Computed properties of KTlAu2Te2 (P-3m1)

The starting structure is a calculated one from the Open Quantum Materials Database.

The geometry is from r2SCAN (our DFT code, 500 eV cutoff) under symmetry constraints. Values from PBEsol (our DFT code) and the machine-learned potential PET-MAD-S 1.6 follow a separate relaxation.

Computing times, on virtual CPUs of a shared AMD EPYC server
Method | k-points | One run
r2SCAN (our DFT code) | 9×9×4 | 57 s on 1 CPU
r2SCAN (VASP) | 9×9×4 | not given
PBEsol (our DFT code) | 9×9×4 | 34 s on 1 CPU
MS0 (VASP) | 9×9×4 | not given
r2SCAN+SOC (our DFT code) | 9×9×4 | 74 s on 2 CPUs
HSE06 (our DFT code) | 9×9×4 | 1.7 min on 8 CPUs
PET-MAD-S 1.6 | n/a | under 1 s on 1 CPU
One run is the wall time to compute the 6-atom cell from scratch, at fixed geometry with those k-points, plus any analysis of its bands, orbitals and charges, which differs between methods.

The density of states is a broadened average over interpolated bands, and can be 20% or more from the value at the Fermi level itself.

The crystal is trigonal (P-3m1). Its primitive cell in POSCAR format:
KTlAu2Te2
1.0
2.3521 -4.0739 0
2.3521 4.0739 0
0 0 9.6589
K Te Au Tl
1 2 2 1
Direct
0 0 0
0.6667 0.3333 0.7488
0.3333 0.6667 0.2512
0.6667 0.3333 0.2606
0.3333 0.6667 0.7394
0 0 0.5

Formation energy (eV/atom): r2SCAN gives −0.501, PBEsol gives −0.379, PET-MAD-S 1.6 gives −0.500
Volume per atom (Å³): r2SCAN gives 30.85, PBEsol gives 29.63, PET-MAD-S 1.6 gives 30.85
Bulk modulus (GPa): PBEsol gives 35, PET-MAD-S 1.6 gives 32
Density of states at E_F (states/eV per atom): r2SCAN gives 0.04, PBEsol gives 0.04
Shear modulus (GPa): PBEsol gives 15, PET-MAD-S 1.6 gives 15
Debye temperature from elasticity (K): PBEsol gives 143, PET-MAD-S 1.6 gives 143
Highest phonon at Γ (cm⁻¹): PBEsol gives 129, PET-MAD-S 1.6 gives 122

It has no band gap in r2SCAN, and the states at the Fermi level are mainly Te p and Au d. It has none in HSE06 either.

At 0 K, PBEsol finds no imaginary vibration at the zone centre.